Relaxed structures: KCO2H

Films of KCO2H with (100) faces were cut to different thicknesses. Each has the bulk's composition, and bare surfaces. The in-plane lattice was held at the bulk's, and all atoms relaxed.

KCO2H (Cmcm), relaxed in r2SCAN (our DFT code):
{"group": "Cmcm", "cell": {"a": 5.894, "b": 6.749, "c": 6.883}, "sites": [["C", "4c", 0, 0.3983, 0.25], ["H", "4c", 0, 0.4375, 0.75], ["K", "4a", 0, 0, 0], ["O", "8g", 0.1898, 0.3127, 0.25]]}

KCO2H (Cmcm), relaxed in LDA (SIESTA):
{"group": "Cmcm", "cell": {"a": 5.637, "b": 6.538, "c": 6.634}, "sites": [["C", "4c", 0, 0.3928, 0.25], ["H", "4c", 0, 0.4319, 0.75], ["K", "4a", 0, 0, 0], ["O", "8g", 0.2, 0.302, 0.25]]}

The (100) surface of KCO2H (Cmcm), 5.8 Å film, relaxed in r2SCAN (our DFT code):
20
Lattice="6.8796 0 0 0 6.7473 0 0 0 18.1664" pbc="T T F"
O 1.72 1.709 6.542
O 5.16 5.038 6.542
H 5.16 0.2 7.202
H 1.72 6.548 7.202
C 1.72 0.881 7.47
C 5.16 5.866 7.47
K 0 3.374 7.781
K 3.44 3.374 7.781
O 1.72 1.163 8.708
O 5.16 5.585 8.708
O 5.16 2.211 9.458
O 1.72 4.536 9.458
K 0 0 10.386
K 3.44 0 10.386
C 5.16 2.493 10.696
C 1.72 4.255 10.696
H 1.72 3.174 10.964
H 5.16 3.573 10.964
O 5.16 1.665 11.625
O 1.72 5.083 11.625

The (100) surface of KCO2H (Cmcm), 5.8 Å film, relaxed in PBEsol (our DFT code):
20
Lattice="6.9263 0 0 0 6.7857 0 0 0 18.1664" pbc="T T F"
O 1.732 1.938 6.495
O 5.195 4.848 6.495
H 5.195 0.062 6.848
H 1.732 6.724 6.848
C 1.732 0.972 7.288
C 5.195 5.813 7.288
K 0 3.393 7.916
K 3.463 3.393 7.916
O 1.732 1.062 8.559
O 5.195 5.724 8.559
O 5.195 2.331 9.607
O 1.732 4.455 9.607
K 0 0 10.25
K 3.463 0 10.25
C 5.195 2.42 10.879
C 1.732 4.365 10.879
H 1.732 3.331 11.319
H 5.195 3.454 11.319
O 5.195 1.455 11.671
O 1.732 5.331 11.671

The (100) surface of KCO2H (Cmcm), 5.8 Å film, relaxed in LDA (SIESTA):
20
Lattice="6.6311 0 0 0 6.5386 0 0 0 18.1664" pbc="T T F"
O 1.658 1.566 6.66
O 4.973 4.972 6.66
H 4.973 0.294 7.58
H 1.658 6.244 7.58
C 1.658 0.849 7.695
K 0 3.269 7.747
K 3.316 3.269 7.747
C 4.973 5.69 7.695
O 1.658 1.302 8.901
O 4.973 5.237 8.901
O 4.973 1.968 9.266
O 1.658 4.571 9.266
K 0 0 10.419
K 3.316 0 10.419
C 4.973 2.42 10.471
C 1.658 4.118 10.471
H 1.658 2.975 10.586
H 4.973 3.563 10.586
O 4.973 1.703 11.506
O 1.658 4.835 11.506

The (100) surface of KCO2H (Cmcm), 8.8 Å film, relaxed in r2SCAN (our DFT code):
30
Lattice="6.8796 0 0 0 6.7473 0 0 0 21.0872" pbc="T T F"
O 1.72 1.674 6.562
O 5.16 5.074 6.562
H 5.16 0.212 7.287
H 1.72 6.535 7.287
C 1.72 0.876 7.52
C 5.16 5.872 7.52
K 0 3.374 7.713
K 3.44 3.374 7.713
O 1.72 1.198 8.745
O 5.16 5.549 8.745
O 5.16 2.129 9.425
O 1.72 4.618 9.425
K 0 0 10.544
K 3.44 0 10.544
C 5.16 2.708 10.544
H 1.72 2.931 10.544
H 5.16 3.816 10.544
C 1.72 4.04 10.544
O 5.16 2.129 11.662
O 1.72 4.618 11.662
O 1.72 1.198 12.342
O 5.16 5.549 12.342
K 0 3.374 13.374
K 3.44 3.374 13.374
C 1.72 0.876 13.567
C 5.16 5.872 13.567
H 5.16 0.212 13.8
H 1.72 6.535 13.8
O 1.72 1.674 14.526
O 5.16 5.074 14.526

The (100) surface of KCO2H (Cmcm), 8.8 Å film, relaxed in PBEsol (our DFT code):
30
Lattice="6.9263 0 0 0 6.7857 0 0 0 21.0872" pbc="T T F"
O 1.732 1.743 6.603
O 5.195 5.043 6.603
H 5.195 0.175 7.28
H 1.732 6.611 7.28
C 1.732 0.917 7.546
C 5.195 5.868 7.546
K 0 3.393 7.754
K 3.463 3.393 7.754
O 1.732 1.208 8.782
O 5.195 5.577 8.782
O 5.195 2.136 9.421
O 1.732 4.65 9.421
K 0 0 10.544
K 3.463 0 10.544
C 5.195 2.716 10.544
H 1.732 2.947 10.544
H 5.195 3.838 10.544
C 1.732 4.069 10.544
O 5.195 2.136 11.666
O 1.732 4.65 11.666
O 1.732 1.208 12.305
O 5.195 5.577 12.305
K 0 3.393 13.333
K 3.463 3.393 13.333
C 1.732 0.917 13.542
C 5.195 5.868 13.542
H 5.195 0.175 13.807
H 1.732 6.611 13.807
O 1.732 1.743 14.484
O 5.195 5.043 14.484

The (100) surface of KCO2H (Cmcm), 8.8 Å film, relaxed in HSE06 (our DFT code):
30
Lattice="7.048 0 0 0 6.8793 0 0 0 21.0872" pbc="T T F"
O 1.762 1.777 6.594
O 5.286 5.102 6.594
H 5.286 0.139 7.207
H 1.762 6.74 7.207
C 1.762 0.931 7.506
C 5.286 5.949 7.506
K 0 3.44 7.722
K 3.524 3.44 7.722
O 1.762 1.179 8.739
O 5.286 5.7 8.739
O 5.286 2.204 9.429
O 1.762 4.676 9.429
K 0 0 10.544
K 3.524 0 10.544
C 5.286 2.775 10.544
H 1.762 2.996 10.544
H 5.286 3.883 10.544
C 1.762 4.104 10.544
O 5.286 2.204 11.658
O 1.762 4.676 11.658
O 1.762 1.179 12.348
O 5.286 5.7 12.348
K 0 3.44 13.366
K 3.524 3.44 13.366
C 1.762 0.931 13.581
C 5.286 5.949 13.581
H 5.286 0.139 13.88
H 1.762 6.74 13.88
O 1.762 1.777 14.493
O 5.286 5.102 14.493

The (100) surface of KCO2H (Cmcm), 8.8 Å film, relaxed in LDA (SIESTA):
30
Lattice="6.6311 0 0 0 6.5386 0 0 0 21.0872" pbc="T T F"
O 1.658 1.606 6.673
O 4.973 4.933 6.673
H 4.973 0.283 7.525
H 1.658 6.256 7.525
C 1.658 0.856 7.687
C 4.973 5.683 7.687
K 0 3.269 7.813
K 3.316 3.269 7.813
O 1.658 1.264 8.903
O 4.973 5.274 8.903
O 4.973 1.977 9.416
O 1.658 4.562 9.416
K 0 0 10.544
K 3.316 0 10.544
C 4.973 2.573 10.544
H 1.658 2.818 10.544
H 4.973 3.72 10.544
C 1.658 3.965 10.544
O 4.973 1.977 11.671
O 1.658 4.562 11.671
O 1.658 1.264 12.185
O 4.973 5.274 12.185
K 0 3.269 13.274
K 3.316 3.269 13.274
C 1.658 0.856 13.4
C 4.973 5.683 13.4
H 4.973 0.283 13.562
H 1.658 6.256 13.562
O 1.658 1.606 14.414
O 4.973 4.933 14.414

The (100) surface of KCO2H (Cmcm), 11.7 Å film, relaxed in r2SCAN (our DFT code):
40
Lattice="6.8796 0 0 0 6.7473 0 0 0 24.008" pbc="T T F"
O 1.72 1.684 6.54
O 5.16 5.064 6.54
H 5.16 0.208 7.249
H 1.72 6.539 7.249
C 1.72 0.878 7.491
C 5.16 5.869 7.491
K 0 3.374 7.713
K 3.44 3.374 7.713
O 1.72 1.19 8.719
O 5.16 5.557 8.719
O 5.16 2.127 9.418
O 1.72 4.621 9.418
K 0 0 10.495
K 3.44 0 10.495
C 5.16 2.696 10.544
C 1.72 4.051 10.544
H 1.72 2.943 10.551
H 5.16 3.804 10.551
O 5.16 2.11 11.655
O 1.72 4.638 11.655
O 1.72 1.264 12.353
O 5.16 5.483 12.353
H 5.16 0.431 13.457
C 1.72 0.678 13.464
K 0 3.374 13.512
K 3.44 3.374 13.512
C 5.16 6.07 13.464
H 1.72 6.317 13.457
O 1.72 1.247 14.59
O 5.16 5.5 14.59
O 5.16 2.183 15.289
O 1.72 4.564 15.289
K 0 0 16.295
K 3.44 0 16.295
C 5.16 2.496 16.517
C 1.72 4.252 16.517
H 1.72 3.165 16.759
H 5.16 3.582 16.759
O 5.16 1.69 17.468
O 1.72 5.057 17.468

The (100) surface of KCO2H (Cmcm), 11.7 Å film, relaxed in LDA (SIESTA):
40
Lattice="6.6311 0 0 0 6.5386 0 0 0 24.008" pbc="T T F"
O 1.658 1.598 6.733
O 4.973 4.94 6.733
H 4.973 0.288 7.589
H 1.658 6.25 7.589
C 1.658 0.85 7.748
C 4.973 5.688 7.748
K 0 3.269 7.863
K 3.316 3.269 7.863
O 1.658 1.262 8.962
O 4.973 5.277 8.962
O 4.973 1.972 9.455
O 1.658 4.567 9.455
K 0 0 10.592
K 3.316 0 10.592
C 4.973 2.565 10.587
H 1.658 2.827 10.583
H 4.973 3.712 10.583
C 1.658 3.974 10.587
O 4.973 1.969 11.71
O 1.658 4.57 11.71
O 1.658 1.301 12.298
O 4.973 5.238 12.298
H 4.973 0.443 13.425
C 1.658 0.704 13.421
K 0 3.269 13.416
K 3.316 3.269 13.416
C 4.973 5.834 13.421
H 1.658 6.096 13.425
O 1.658 1.297 14.553
O 4.973 5.241 14.553
O 4.973 2.007 15.046
O 1.658 4.531 15.046
K 0 0 16.145
K 3.316 0 16.145
C 4.973 2.419 16.26
C 1.658 4.119 16.26
H 1.658 2.981 16.419
H 4.973 3.557 16.419
O 4.973 1.671 17.275
O 1.658 4.868 17.275
